Crystal record: GaAl2As3 (P31m)

GaAl2As3 was derived from GaAl2P3 (P31m; itself made from AlP by substitution) by replacing P by As.

Method
r2SCAN: meta-GGA DFT (our DFT code), gave the structure
HSE06: hybrid DFT (our DFT code), at the r2SCAN geometry

Computing times, on virtual CPUs of a shared AMD EPYC server
Method | k-points | One run
r2SCAN (our DFT code) | 4×4×4 | 60 s on 1 CPU
TPSS (VASP) | 4×4×4 | not given
HLE17 (VASP) | 4×4×4 | not given
HSE06 (our DFT code) | 3×3×2 | 90 s on 1 CPU
DD-r2SCANH (VASP) | 3×3×2 | not given
One run is the wall time to compute the 12-atom cell from scratch, at fixed geometry with those k-points, plus any analysis of its bands, orbitals and charges, which differs between methods. One run of DD-r2SCANH (VASP) leaves out the run for its permittivity.

For the thermal conductivity, force constants were fitted to randomly displaced supercells, with k-meshes of their own, for the phonons' Boltzmann equation with three-phonon, four-phonon and isotope scattering. The crystal is perfect, ordered and at its 0 K volume, and conduction and scattering by electrons are left out. With r2SCAN or PBEsol, half of about 90 measured crystals came within a fifth and nine in ten within a factor of 2, not counting the softest and most anharmonic, for which no value is given. A random alloy can conduct several times less than an ordered one, and tens of times less if its masses differ widely. A learned potential lacks long-range dipole forces, and is typically 10 to 25% from DFT.

Structure
The crystal is trigonal (P31m). Its primitive cell in extended XYZ format, in Å:
12
Lattice="6.9315 0 0 -3.4658 6.0029 0 0 0 6.5898" pbc="T T T"
Al 0 0 0.008
Al 2.311 0 3.293
Al -1.156 2.002 3.293
Al 2.31 4.001 3.293
As 0 0 2.469
As 2.311 0 5.761
As 3.466 2.001 2.472
As -1.155 2.001 5.761
As 0 4.002 2.472
As 2.31 4.002 5.761
Ga 3.466 2.001 0.007
Ga 0 4.002 0.007

Properties
Property | r2SCAN | HSE06
Band gap (eV) | 1.60 | 1.93
Formation energy (eV/atom) | −0.565 | n/a
Volume per atom (Å³) | 22.85 | n/a
Mean lattice thermal conductivity at 300 K (W/(m K)) | 40.0 | n/a

In r2SCAN the gap is direct; the valence edge is mainly As p; the conduction edge is mainly Ga s and As s. PBEsol in our DFT code disagrees on the formation energy, giving −0.388 eV/atom. Local-orbital LDA in the program SIESTA disagrees on the band gap, giving 1.09 eV.

Stability
At 0 K, r2SCAN finds no imaginary vibration at the zone centre.